YWO4 (Cmmm)

The starting structure is a calculated one from the Alexandria database (agm005820957).

Method
Structure relaxed by r2SCAN in our DFT code. Relaxed separately: PBEsol (our DFT code) and the machine-learned potential MACE-MPA-0.

Computing times, on virtual CPUs of a shared AMD EPYC server
Method | k-points | One run
r2SCAN (our DFT code) | 7×7×11 | 53 s on 1 CPU
r2SCAN (GPAW) | 7×7×11 | not given
PBEsol (our DFT code) | 7×7×11 | 25 s on 1 CPU
TASK (VASP) | 7×7×11 | not given
r2SCAN (our DFT code, second run) | 7×7×11 | 26 s on 1 CPU
HSE06 (our DFT code) | 7×7×10 | 97 s on 4 CPUs
MACE-MPA-0 | n/a | under 1 s on 1 CPU
One run is the wall time to compute the 6-atom cell from scratch, at fixed geometry with those k-points, plus any analysis of its bands, orbitals and charges, which differs between methods.

The density of states is a broadened average over interpolated bands, and can be 20% or more from the value at the Fermi level itself.

Properties
Property | Method and value
Formation energy (eV/atom) | r2SCAN gives −2.818, PBEsol gives −2.657
Volume per atom (Å³) | r2SCAN gives 12.98, PBEsol gives 12.84, MACE-MPA-0 gives 13.64
Bulk modulus (GPa) | PBEsol gives 193, MACE-MPA-0 gives 169
Density of states at E_F (states/eV per atom) | r2SCAN gives 0.40, PBEsol gives 0.42
Shear modulus (GPa) | PBEsol gives 72, MACE-MPA-0 gives 69
Debye temperature from elasticity (K) | PBEsol gives 449, MACE-MPA-0 gives 443
Highest phonon at Γ (cm⁻¹) | PBEsol gives 795, MACE-MPA-0 gives 772

It has no band gap in r2SCAN, and the states at the Fermi level are mainly W d. It has none in HSE06 either.

Stability
At 0 K, PBEsol finds no imaginary vibration at the zone centre.

Structure
The crystal is orthorhombic (Cmmm). Its primitive cell in POSCAR format:
YWO4
1.0
3.4 -3.4706 0
3.4 3.4706 0
0 0 3.2991
O Y W
4 1 1
Direct
0.2223 0.2223 0.5
0.7777 0.7777 0.5
0.6739 0.3261 0
0.3261 0.6739 0
0 0 0
0.5 0.5 0.5